Relaxed structures: Al4Hf2C5

The amount of In in Al4Hf2C5 was varied, by putting it in place of one Al atom (site 1 of 2) in cells of 33 and 11 atoms. In each cell the atoms and the lattice relaxed.

Al4Hf2C5 (R-3m), relaxed in PBE (VASP):
{"group": "R-3m", "cell": {"a": 3.33, "c": 40.974}, "sites": [["Al", "6c", 0, 0, 0.0883], ["Al", "6c", 0, 0, 0.1894], ["C", "3a", 0, 0, 0], ["C", "6c", 0, 0, 0.1359], ["C", "6c", 0, 0, 0.2673], ["Hf", "6c", 0, 0, 0.3658]]}

In substituting for Al (site 1 of 2) in Al4Hf2C5 (R-3m), 8.33% In, relaxed in PBE (VASP):
33
Lattice="-5.0158 -2.8959 -0.0001 5.0158 -2.8958 0 1.6721 0.9654 13.8155" pbc="T T T"
C -1.672 -2.896 0.026
C 1.672 -2.896 0.049
C 0 0 0.049
Hf 0.005 -3.864 1.367
Hf 3.344 -3.855 1.367
Hf 1.667 -0.968 1.367
C -3.343 -1.931 2.743
C -0.001 -1.931 2.75
C 3.344 -1.929 2.743
Al -1.674 -2.897 3.646
Al 1.674 -2.897 3.648
Al 5.016 -2.894 3.648
C -1.68 -2.9 5.599
C 1.68 -2.9 5.6
C 5.016 -2.887 5.6
Al -3.344 -1.931 5.897
Al 0 -1.931 5.914
Al 3.344 -1.93 5.897
Al -1.693 -2.908 7.78
Al 1.693 -2.908 7.78
Al 5.016 -2.871 7.78
C 0 -1.93 8.003
C -3.344 -1.931 8.207
C 3.344 -1.93 8.207
In 0 -1.93 10.115
Al -3.344 -1.931 10.192
Al 3.344 -1.93 10.192
C -1.763 -2.948 11.17
C 1.763 -2.949 11.17
C 5.016 -2.79 11.17
Hf 0 -3.861 12.518
Hf -1.671 -0.965 12.518
Hf 1.672 -0.965 12.519

In substituting for Al (site 1 of 2) in Al4Hf2C5 (R-3m), 25% In, relaxed in PBE (VASP):
11
Lattice="1.6865 2.9211 0 -1.6865 2.9211 0 0 -1.9474 14.0976" pbc="T T T"
C 0 0 0.13
Hf 0 1.947 1.434
C 0 3.895 2.823
Al 0 0 3.701
C 0 0 5.66
Al 0 3.895 5.929
Al 0 0 7.808
C 0 3.895 8.173
In 0 3.895 10.351
C 0 0 11.61
Hf 0 1.947 12.869
